Relaxed structures: Na2Ta4O11

In Na2Ta4O11, one Na atom in 4 was replaced by Li or Ag. All runs used one cell of 34 atoms, in which the atoms and the lattice relaxed.

Na2Ta4O11 (R-3c), relaxed in r2SCAN (VASP):
{"group": "R-3c", "cell": {"a": 6.222, "c": 36.731}, "sites": [["Na", "12c", 0, 0, 0.1652], ["O", "12c", 0, 0, 0.0939], ["O", "18e", 0, 0.2482, 0.25], ["O", "36f", 0.0317, 0.2777, 0.0306], ["Ta", "6b", 0, 0, 0], ["Ta", "18e", 0, 0.363, 0.75]]}

Na2Ta4O11 (R-3c), relaxed in PBEsol (Quantum ESPRESSO):
{"group": "R-3c", "cell": {"a": 6.199, "c": 36.762}, "sites": [["Na", "12c", 0, 0, 0.1665], ["O", "12c", 0, 0, 0.0945], ["O", "18e", 0, 0.2504, 0.25], ["O", "36f", 0.0299, 0.2768, 0.0307], ["Ta", "6b", 0, 0, 0], ["Ta", "18e", 0, 0.3658, 0.75]]}

Li substituting for Na in Na2Ta4O11 (R-3c), 1 in 4, relaxed in r2SCAN (VASP):
{"group": "R3", "cell": {"a": 6.225, "c": 36.719}, "sites": [["Li", "3a", 0, 0, 0.648], ["Na", "3a", 0, 0, 0.1646], ["Na", "3a", 0, 0, 0.3368], ["Na", "3a", 0, 0, 0.8342], ["O", "3a", 0, 0, 0.0949], ["O", "3a", 0, 0, 0.4072], ["O", "3a", 0, 0, 0.5938], ["O", "3a", 0, 0, 0.9068], ["O", "9b", 0.0003, 0.2475, 0.7507], ["O", "9b", 0.0328, 0.2778, 0.5313], ["O", "9b", 0.043, 0.7651, 0.0315], ["O", "9b", 0.0868, 0.6979, 0.1367], ["O", "9b", 0.0873, 0.6674, 0.9175], ["O", "9b", 0.0941, 0.3783, 0.6365], ["Ta", "3a", 0, 0, 0.0005], ["Ta", "3a", 0, 0, 0.4998], ["Ta", "9b", 0.0009, 0.6385, 0.7502], ["Ta", "9b", 0.0287, 0.3348, 0.5834]]}

Li substituting for Na in Na2Ta4O11 (R-3c), 1 in 4, relaxed in PBEsol (Quantum ESPRESSO):
{"group": "R3", "cell": {"a": 6.203, "c": 36.746}, "sites": [["Li", "3a", 0, 0, 0.6483], ["Na", "3a", 0, 0, 0.166], ["Na", "3a", 0, 0, 0.3358], ["Na", "3a", 0, 0, 0.833], ["O", "3a", 0, 0, 0.0954], ["O", "3a", 0, 0, 0.4068], ["O", "3a", 0, 0, 0.5942], ["O", "3a", 0, 0, 0.9062], ["O", "9b", 0.0003, 0.2496, 0.7507], ["O", "9b", 0.0312, 0.2767, 0.5314], ["O", "9b", 0.0411, 0.7639, 0.0315], ["O", "9b", 0.0855, 0.6674, 0.9175], ["O", "9b", 0.086, 0.6965, 0.1367], ["O", "9b", 0.0936, 0.3789, 0.6365], ["Ta", "3a", 0, 0, 0.0005], ["Ta", "3a", 0, 0, 0.4998], ["Ta", "9b", 0.0009, 0.6359, 0.7502], ["Ta", "9b", 0.0313, 0.3348, 0.5835]]}

Ag substituting for Na in Na2Ta4O11 (R-3c), 1 in 4, relaxed in r2SCAN (VASP):
{"group": "R3", "cell": {"a": 6.222, "c": 36.797}, "sites": [["Ag", "3a", 0, 0, 0.3294], ["Na", "3a", 0, 0, 0.1654], ["Na", "3a", 0, 0, 0.6656], ["Na", "3a", 0, 0, 0.8348], ["O", "3a", 0, 0, 0.0942], ["O", "3a", 0, 0, 0.4072], ["O", "3a", 0, 0, 0.5939], ["O", "3a", 0, 0, 0.9061], ["O", "9b", 0.0001, 0.7521, 0.7502], ["O", "9b", 0.0317, 0.7542, 0.5308], ["O", "9b", 0.0325, 0.277, 0.031], ["O", "9b", 0.0851, 0.4182, 0.9166], ["O", "9b", 0.0865, 0.3885, 0.1363], ["O", "9b", 0.0898, 0.7008, 0.6359], ["Ta", "3a", 0, 0, 0.0002], ["Ta", "3a", 0, 0, 0.5], ["Ta", "9b", 0.0001, 0.6369, 0.2499], ["Ta", "9b", 0.0299, 0.3335, 0.0836]]}

Ag substituting for Na in Na2Ta4O11 (R-3c), 1 in 4, relaxed in PBEsol (Quantum ESPRESSO):
{"group": "R3", "cell": {"a": 6.197, "c": 36.829}, "sites": [["Ag", "3a", 0, 0, 0.6708], ["Na", "3a", 0, 0, 0.1665], ["Na", "3a", 0, 0, 0.3334], ["Na", "3a", 0, 0, 0.8332], ["O", "3a", 0, 0, 0.0944], ["O", "3a", 0, 0, 0.4053], ["O", "3a", 0, 0, 0.5933], ["O", "3a", 0, 0, 0.9053], ["O", "9b", 0.0002, 0.251, 0.7503], ["O", "9b", 0.0298, 0.2774, 0.5304], ["O", "9b", 0.0298, 0.7538, 0.0307], ["O", "9b", 0.0835, 0.6669, 0.9165], ["O", "9b", 0.087, 0.697, 0.1359], ["O", "9b", 0.0887, 0.389, 0.6357], ["Ta", "3a", 0, 0, 0.5], ["Ta", "3a", 0, 0, 0.9998], ["Ta", "9b", 0.0001, 0.3659, 0.2497], ["Ta", "9b", 0.0324, 0.6989, 0.0834]]}
